Tetragonal Hf2PdCu2 from first principles

This crystal was modelled from Sc2PdCu2 (I4/mmm) by replacing Sc by Hf.

How was it computed?
The DFT code relaxed the cell in PBEsol, with the DFT code's soft PAW datasets, plane waves to 420 eV, Gaussian smearing of 0.1 eV. A copy was also relaxed with the hybrid HSE06, the machine-learned potential SevenNet-l3i5 and the hybrid HSE03.

Computing times, on virtual CPUs of a shared AMD EPYC server
Method | k-points | One run
PBEsol | 12×12×12 | 50 s on 1 CPU
r2SCAN | 12×12×12 | 45 s on 1 CPU
HSE06 | 10×10×10 | 55 s on 12 CPUs
HSE03 | 10×10×10 | 50 s on 12 CPUs
SevenNet-l3i5 | n/a | under 1 s on 1 CPU
PBEsol+DMFT (w2dynamics) | 12×12×12 | not given
One run is the wall time to compute the 5-atom cell from scratch, at fixed geometry with those k-points, plus any analysis of its bands, orbitals and charges, which differs between methods. DMFT's k-points and times are for primitive cells, which can have fewer atoms, and one run covers its bands and all the iterations of its loop.

HSE06 tends to make a metal's bands too wide and its moments too large, so a GGA is often nearer to measurement. HSE03 tends to make a metal's bands too wide and its moments too large, so a GGA is often nearer to measurement. HSE03 is the screened hybrid HSE with about the range that was first printed for it, which is shorter than HSE06's. The density of states is a broadened average over interpolated bands, and can be 20% or more from the value at the Fermi level itself.

Where are the atoms?
data_Hf2PdCu2
_symmetry_space_group_name_H-M 'I4/mmm'
_symmetry_Int_Tables_number 139
_cell_length_a 3.216
_cell_length_b 3.216
_cell_length_c 15.343
_cell_angle_alpha 90
_cell_angle_beta 90
_cell_angle_gamma 90
loop_
_atom_site_label
_atom_site_fract_x
_atom_site_fract_y
_atom_site_fract_z
Hf1 0 0 0.3895
Cu1 0 0 0.2119
Pd1 0 0 0

What does the calculation predict?
Property | PBEsol | HSE06 | SevenNet-l3i5 | HSE03
Formation energy (eV/atom) | −0.297 | −0.286 | −0.386 | n/a
Volume per atom (Å³) | 15.87 | 16.50 | 16.46 | 16.52
Bulk modulus (GPa) | 154 | n/a | 155 | n/a
Density of states at E_F (states/eV per atom) | 0.89 | 0.70 | n/a | 0.77
Shear modulus (GPa) | 26 | n/a | 30 | n/a
Highest phonon at Γ (cm⁻¹) | 184 | n/a | 194 | n/a

It has no band gap in PBEsol. It has none in HSE06 or HSE03 either. Dynamical mean-field theory (PBEsol+DMFT in w2dynamics; U = 5.1 eV and J = 0.7 eV on Pd d) describes the paramagnet at 600 K. Such results depend on U and J. The paramagnet is a Fermi liquid. It has a mass enhancement of 1.0 and no large unscreened d moment.

What is known of its stability?
At 0 K, PBEsol finds no imaginary vibration at the zone centre, though SevenNet-l3i5 finds it unstable, with imaginary vibration in a supercell of 80 atoms (down to 42i cm⁻¹).